Relaxed structures: ZrHf2S2Se4

In ZrHf2S2Se4, every Hf atom was replaced by Ti, V, Ge or W. Each began in the structure of ZrHf2S2Se4, and the atoms and the lattice relaxed within its symmetry.

ZrHf2S2Se4 (C2), relaxed in rVV10:
{"group": "C2", "cell": {"a": 6.513, "b": 11.282, "c": 6.122, "beta": 90.66}, "sites": [["Hf", "2a", 0, 0.3294, 0], ["Hf", "2a", 0, 0.6664, 0], ["S", "4c", 0.1729, 0.1681, 0.2316], ["Se", "4c", 0.1661, 0.4991, 0.2628], ["Se", "4c", 0.1693, 0.8334, 0.2632], ["Zr", "2a", 0, 0.0029, 0]]}

ZrTi2S2Se4 (C2), relaxed in r2SCAN+rVV10:
{"group": "C2", "cell": {"a": 6.214, "b": 10.784, "c": 6.036, "beta": 90.96}, "sites": [["S", "4c", 0.1795, 0.1735, 0.2279], ["Se", "4c", 0.1559, 0.4986, 0.2565], ["Se", "4c", 0.1755, 0.8276, 0.2579], ["Ti", "2a", 0, 0.3295, 0], ["Ti", "2a", 0, 0.6672, 0], ["Zr", "2a", 0, 0.004, 0]]}

ZrV2S2Se4 (C2), spin-polarized, relaxed in r2SCAN+rVV10:
{"group": "C2", "cell": {"a": 5.992, "b": 10.653, "c": 5.97, "beta": 90.5}, "sites": [["S", "4c", 0.1794, 0.175, 0.2371], ["Se", "4c", 0.1454, 0.4985, 0.2514], ["Se", "4c", 0.176, 0.8263, 0.2654], ["V", "2a", 0, 0.3197, 0], ["V", "2a", 0, 0.6759, 0], ["Zr", "2a", 0, 0.0047, 0]]}

ZrGe2S2Se4 (C2), relaxed in r2SCAN+rVV10 (doubtful: it relaxed to a cell whose proportions differ from the given one's by over 8%):
{"group": "C2", "cell": {"a": 6.298, "b": 10.942, "c": 6.191, "beta": 92.4}, "sites": [["Ge", "2a", 0, 0.3285, 0], ["Ge", "2a", 0, 0.6654, 0], ["S", "4c", 0.1853, 0.1749, 0.2261], ["Se", "4c", 0.1576, 0.4977, 0.2455], ["Se", "4c", 0.1843, 0.8231, 0.2408], ["Zr", "2a", 0, 0.0147, 0]]}

ZrW2S2Se4 (C2), unstable to distortion according to a learned potential, relaxed in r2SCAN+rVV10:
{"group": "C2", "cell": {"a": 5.831, "b": 10.599, "c": 6.182, "beta": 90.81}, "sites": [["S", "4c", 0.1774, 0.1718, 0.2491], ["Se", "4c", 0.143, 0.4998, 0.2445], ["Se", "4c", 0.1762, 0.829, 0.276], ["W", "2a", 0, 0.3066, 0], ["W", "2a", 0, 0.6893, 0], ["Zr", "2a", 0, 0.0029, 0]]}

ZrGe2S2Se4 (C2), held on the lattice of ZrHf2S2Se4, relaxed in rVV10:
{"group": "C2", "cell": {"a": 6.513, "b": 11.282, "c": 6.122, "beta": 90.67}, "sites": [["Ge", "2a", 0, 0.3269, 0], ["Ge", "2a", 0, 0.6641, 0], ["S", "4c", 0.1752, 0.1713, 0.2346], ["Se", "4c", 0.1587, 0.497, 0.2518], ["Se", "4c", 0.175, 0.8262, 0.2454], ["Zr", "2a", 0, 0.0201, 0]]}

ZrGe2S2Se4 (C2), held on the lattice of ZrHf2S2Se4, relaxed in r2SCAN+rVV10:
{"group": "C2", "cell": {"a": 6.447, "b": 11.171, "c": 6.134, "beta": 90.6}, "sites": [["Ge", "2a", 0, 0.3279, 0], ["Ge", "2a", 0, 0.6654, 0], ["S", "4c", 0.1776, 0.1743, 0.2241], ["Se", "4c", 0.1514, 0.4979, 0.2419], ["Se", "4c", 0.1779, 0.8229, 0.238], ["Zr", "2a", 0, 0.0165, 0]]}
